Relaxed structures from a DFT study of O on N's site in BN (F-43m)

They can include metastable forms, forms that only their symmetry keeps from distorting, and reference structures, such as a clean host or a free molecule. Many lattices were held, and may come from another functional.

A supercell with the defect (32 B, 31 N and 1 O atoms, charge +1), relaxed in r2SCAN:
64
Lattice="0 7.2267 0 -7.2267 0 0 0 0 7.2267" pbc="T T T"
B -3.608 0.003 0.001
B -1.81 1.806 0.001
B -7.224 3.619 0.001
B -5.421 5.417 0.001
O -6.324 0.902 0.904
N -2.711 0.902 0.904
N -4.523 2.703 0.902
N -0.899 2.703 0.906
N -6.324 4.516 0.904
N -2.711 4.516 0.904
N -4.523 6.328 0.906
N -0.899 6.328 0.902
B -1.81 0.003 1.804
B -3.608 1.806 1.804
B -5.421 3.619 1.804
B -1.811 3.619 1.811
B -7.224 5.417 1.804
B -3.607 5.416 1.811
B -0.045 1.854 1.852
B -5.373 7.181 1.852
N -4.523 0.9 2.705
N -0.899 0.904 2.705
N -6.326 2.703 2.705
N -2.713 2.708 2.71
N -4.519 4.514 2.71
N -0.903 4.518 2.71
N -6.322 6.328 2.705
N -2.709 6.323 2.71
B -7.224 0.003 3.617
B -5.421 1.806 3.617
B -1.811 1.813 3.617
B -3.612 3.615 3.613
B -0.004 3.619 3.617
B -5.414 5.416 3.617
B -1.806 5.42 3.613
B -3.607 7.223 3.617
N -6.324 0.902 4.518
N -2.711 0.902 4.518
N -4.519 2.708 4.516
N -0.903 2.708 4.52
N -6.324 4.516 4.518
N -2.711 4.516 4.518
N -4.519 6.323 4.52
N -0.903 6.323 4.516
B -5.421 0.003 5.415
B -7.224 1.806 5.415
B -3.607 1.813 5.414
B -5.414 3.619 5.414
B -1.806 3.615 5.419
B -3.612 5.42 5.419
B -0.004 5.416 5.414
B -1.811 7.223 5.414
N -4.523 0.904 6.33
N -0.899 0.9 6.33
N -6.322 2.703 6.33
N -2.709 2.708 6.325
N -4.519 4.518 6.325
N -0.903 4.514 6.325
N -6.326 6.328 6.33
N -2.713 6.323 6.325
B -5.373 1.854 7.18
B -3.607 3.619 7.221
B -1.811 5.416 7.221
B -0.045 7.181 7.18

A supercell with the defect (108 B, 107 N and 1 O atoms, charge +1), relaxed in r2SCAN:
216
Lattice="0 10.84 0 -10.84 0 0 0 0 10.84" pbc="T T T"
B -7.219 0.002 0.002
B -1.814 1.805 0.002
B -10.838 3.621 0.002
B -3.614 3.614 0
B -1.807 5.42 0
B -7.226 7.226 0
B -9.035 9.026 0.002
B -5.42 9.033 0
O -9.937 0.903 0.903
N -6.323 0.903 0.903
N -2.711 0.903 0.903
N -8.136 2.704 0.9
N -4.517 2.71 0.903
N -0.897 2.704 0.906
N -9.937 4.517 0.903
N -6.325 4.515 0.903
N -2.709 4.515 0.904
N -8.13 6.323 0.903
N -4.517 6.323 0.903
N -0.903 6.323 0.903
N -9.937 8.129 0.903
N -6.325 8.131 0.904
N -2.709 8.131 0.903
N -8.136 9.943 0.906
N -4.517 9.937 0.903
N -0.897 9.943 0.9
B -1.814 0.002 1.804
B -7.219 1.805 1.804
B -3.617 1.808 1.808
B -9.035 3.621 1.804
B -5.42 3.614 1.806
B -1.815 3.622 1.814
B -7.226 5.42 1.806
B -3.614 5.421 1.808
B -0.001 5.423 1.808
B -9.032 7.223 1.808
B -5.419 7.226 1.808
B -1.807 7.226 1.806
B -10.838 9.026 1.804
B -7.218 9.025 1.814
B -3.614 9.033 1.806
B -5.417 10.839 1.808
B -0.048 1.855 1.855
B -8.985 10.792 1.855
N -8.136 0.9 2.704
N -4.517 0.903 2.71
N -0.897 0.906 2.704
N -9.94 2.704 2.704
N -6.327 2.707 2.707
N -2.711 2.711 2.711
N -8.133 4.513 2.707
N -4.518 4.516 2.71
N -0.904 4.517 2.711
N -9.937 6.323 2.71
N -6.324 6.322 2.71
N -2.71 6.324 2.71
N -8.129 8.129 2.711
N -4.516 8.13 2.71
N -0.901 8.133 2.708
N -9.934 9.943 2.704
N -6.323 9.936 2.711
N -2.707 9.939 2.708
B -10.838 0.002 3.621
B -3.614 0 3.614
B -9.035 1.805 3.621
B -5.42 1.806 3.614
B -1.815 1.814 3.622
B -7.227 3.613 3.613
B -3.616 3.616 3.616
B -0.007 3.622 3.622
B -9.034 5.42 3.614
B -5.42 5.42 3.614
B -1.809 5.423 3.616
B -7.224 7.224 3.616
B -3.613 7.227 3.614
B 0 7.226 3.614
B -9.026 9.025 3.622
B -5.417 9.031 3.616
B -1.806 9.034 3.613
B -7.218 10.833 3.622
N -9.937 0.903 4.517
N -6.325 0.902 4.516
N -2.709 0.904 4.516
N -8.133 2.707 4.513
N -4.518 2.71 4.516
N -0.904 2.711 4.518
N -9.938 4.515 4.516
N -6.325 4.515 4.515
N -2.711 4.517 4.517
N -8.13 6.322 4.516
N -4.517 6.323 4.516
N -0.903 6.324 4.516
N -9.936 8.131 4.516
N -6.323 8.129 4.517
N -2.709 8.131 4.515
N -8.129 9.936 4.518
N -4.516 9.937 4.516
N -0.901 9.939 4.513
B -1.807 0 5.42
B -7.226 1.806 5.42
B -3.614 1.808 5.421
B -0.001 1.808 5.423
B -9.034 3.614 5.42
B -5.42 3.614 5.42
B -1.809 3.616 5.423
B -7.226 5.42 5.42
B -3.614 5.421 5.421
B -0.001 5.421 5.421
B -9.032 7.226 5.421
B -5.419 7.226 5.421
B -1.807 7.227 5.42
B -7.224 9.031 5.423
B -3.613 9.033 5.42
B 0 9.033 5.42
B -9.032 10.839 5.423
B -5.419 10.839 5.421
N -8.13 0.903 6.323
N -4.517 0.903 6.323
N -0.903 0.903 6.323
N -9.937 2.71 6.323
N -6.324 2.71 6.322
N -2.71 2.71 6.325
N -8.13 4.516 6.322
N -4.517 4.516 6.323
N -0.903 4.516 6.325
N -9.937 6.323 6.323
N -6.324 6.323 6.323
N -2.71 6.323 6.323
N -8.13 8.13 6.325
N -4.517 8.13 6.323
N -0.903 8.13 6.322
N -9.937 9.937 6.323
N -6.324 9.937 6.325
N -2.71 9.937 6.322
B -7.226 0 7.226
B -9.032 1.808 7.223
B -5.419 1.808 7.225
B -1.807 1.806 7.226
B -7.224 3.616 7.223
B -3.613 3.614 7.227
B 0 3.614 7.226
B -9.032 5.421 7.225
B -5.419 5.421 7.226
B -1.807 5.42 7.227
B -7.226 7.227 7.227
B -3.614 7.226 7.226
B -0.001 7.226 7.225
B -9.034 9.033 7.226
B -5.42 9.033 7.227
B -1.809 9.031 7.223
B -3.614 10.839 7.225
B -0.001 10.839 7.223
N -9.937 0.903 8.13
N -6.325 0.904 8.131
N -2.709 0.902 8.131
N -8.129 2.711 8.129
N -4.516 2.71 8.131
N -0.901 2.707 8.133
N -9.936 4.515 8.131
N -6.323 4.517 8.129
N -2.709 4.515 8.132
N -8.13 6.324 8.131
N -4.517 6.323 8.13
N -0.903 6.322 8.131
N -9.938 8.131 8.131
N -6.325 8.131 8.132
N -2.711 8.129 8.129
N -8.133 9.939 8.133
N -4.518 9.937 8.131
N -0.904 9.936 8.129
B -9.035 0.002 9.026
B -5.42 0 9.033
B -10.838 1.805 9.026
B -7.218 1.814 9.025
B -3.614 1.806 9.033
B -9.026 3.622 9.025
B -5.417 3.616 9.031
B -1.806 3.613 9.034
B -7.224 5.423 9.031
B -3.613 5.42 9.033
B 0 5.42 9.033
B -9.034 7.226 9.033
B -5.42 7.227 9.033
B -1.809 7.224 9.031
B -7.227 9.034 9.034
B -3.616 9.031 9.031
B -0.007 9.025 9.025
B -1.815 10.833 9.025
N -8.136 0.906 9.943
N -4.517 0.903 9.937
N -0.897 0.9 9.943
N -9.934 2.704 9.943
N -6.323 2.711 9.936
N -2.707 2.707 9.939
N -8.129 4.517 9.936
N -4.516 4.516 9.937
N -0.901 4.513 9.939
N -9.937 6.323 9.937
N -6.324 6.324 9.937
N -2.71 6.322 9.937
N -8.133 8.133 9.939
N -4.518 8.13 9.937
N -0.904 8.129 9.936
N -9.94 9.943 9.943
N -6.327 9.939 9.939
N -2.711 9.936 9.936
B -5.417 1.808 10.839
B -8.985 1.855 10.792
B -7.218 3.622 10.833
B -9.032 5.424 10.839
B -5.419 5.421 10.839
B -3.614 7.226 10.839
B -0.001 7.223 10.839
B -1.815 9.025 10.833
B -3.617 10.839 10.839
B -0.048 10.792 10.792

A supercell with the defect (32 B, 31 N and 1 O atoms, charge +1), relaxed in HSE06 with r2SCAN's correction to the forces for the k-mesh:
64
Lattice="0 7.1949 0 -7.1949 0 0 0 0 7.1949" pbc="T T T"
B -3.592 0.002 0
B -1.802 1.798 0
B -7.193 3.603 0
B -5.397 5.393 0
O -6.297 0.898 0.9
N -2.699 0.898 0.9
N -4.503 2.692 0.899
N -0.895 2.692 0.902
N -6.296 4.496 0.9
N -2.699 4.496 0.9
N -4.503 6.3 0.902
N -0.895 6.3 0.899
B -1.802 0.002 1.796
B -3.592 1.798 1.796
B -0.043 1.843 1.841
B -5.397 3.603 1.796
B -1.802 3.603 1.803
B -7.193 5.393 1.796
B -3.592 5.392 1.803
B -5.352 7.152 1.841
N -4.503 0.897 2.693
N -0.895 0.9 2.693
N -6.298 2.692 2.693
N -2.701 2.696 2.698
N -4.499 4.494 2.698
N -0.899 4.498 2.698
N -6.295 6.3 2.693
N -2.697 6.295 2.698
B -7.193 0.002 3.601
B -5.397 1.798 3.601
B -1.802 1.804 3.601
B -3.596 3.599 3.597
B -0.004 3.603 3.601
B -5.39 5.392 3.601
B -1.798 5.396 3.597
B -3.592 7.191 3.601
N -6.296 0.898 4.498
N -2.699 0.898 4.498
N -4.499 2.696 4.496
N -0.899 2.696 4.499
N -6.296 4.496 4.498
N -2.699 4.496 4.498
N -4.499 6.295 4.499
N -0.899 6.295 4.496
B -5.397 0.002 5.391
B -7.193 1.798 5.391
B -3.592 1.804 5.391
B -5.39 3.603 5.391
B -1.798 3.599 5.395
B -3.596 5.396 5.395
B -0.004 5.392 5.391
B -1.802 7.191 5.391
N -4.503 0.9 6.302
N -0.895 0.897 6.302
N -6.295 2.692 6.302
N -2.697 2.696 6.297
N -4.499 4.498 6.297
N -0.9 4.494 6.297
N -6.298 6.3 6.302
N -2.701 6.295 6.297
B -5.352 1.843 7.15
B -3.592 3.603 7.189
B -1.802 5.392 7.189
B -0.042 7.152 7.151

A supercell with the defect (32 B, 31 N and 1 O atoms, charge +1), relaxed in PBEsol with r2SCAN's correction to the forces for the k-mesh:
64
Lattice="0 7.2134 0 -7.2134 0 0 0 0 7.2134" pbc="T T T"
B -3.601 0.002 0
B -1.807 1.803 0
B -7.211 3.612 0
B -5.41 5.406 0
O -6.313 0.901 0.903
N -2.706 0.901 0.903
N -4.515 2.699 0.902
N -0.897 2.699 0.904
N -6.313 4.507 0.903
N -2.706 4.507 0.903
N -4.515 6.316 0.904
N -0.897 6.316 0.902
B -1.807 0.002 1.801
B -3.601 1.803 1.801
B -0.043 1.848 1.846
B -5.41 3.612 1.801
B -1.807 3.612 1.807
B -7.211 5.406 1.801
B -3.601 5.406 1.807
B -5.365 7.171 1.846
N -4.515 0.9 2.701
N -0.897 0.902 2.701
N -6.314 2.699 2.701
N -2.708 2.703 2.705
N -4.51 4.506 2.705
N -0.902 4.509 2.705
N -6.312 6.316 2.701
N -2.704 6.311 2.705
B -7.211 0.002 3.61
B -5.41 1.803 3.61
B -1.807 1.809 3.61
B -3.605 3.608 3.606
B -0.004 3.612 3.61
B -5.404 5.406 3.61
B -1.803 5.41 3.606
B -3.601 7.21 3.61
N -6.313 0.901 4.509
N -2.706 0.901 4.509
N -4.51 2.703 4.508
N -0.902 2.703 4.511
N -6.313 4.507 4.509
N -2.706 4.507 4.509
N -4.51 6.311 4.511
N -0.902 6.311 4.508
B -5.41 0.002 5.404
B -7.211 1.803 5.404
B -3.601 1.809 5.404
B -5.404 3.612 5.404
B -1.803 3.608 5.408
B -3.605 5.41 5.408
B -0.004 5.406 5.404
B -1.807 7.21 5.404
N -4.515 0.902 6.318
N -0.897 0.9 6.318
N -6.312 2.699 6.318
N -2.704 2.703 6.313
N -4.51 4.509 6.313
N -0.902 4.506 6.314
N -6.314 6.316 6.318
N -2.708 6.311 6.314
B -5.365 1.848 7.168
B -3.601 3.612 7.207
B -1.807 5.406 7.207
B -0.043 7.171 7.169
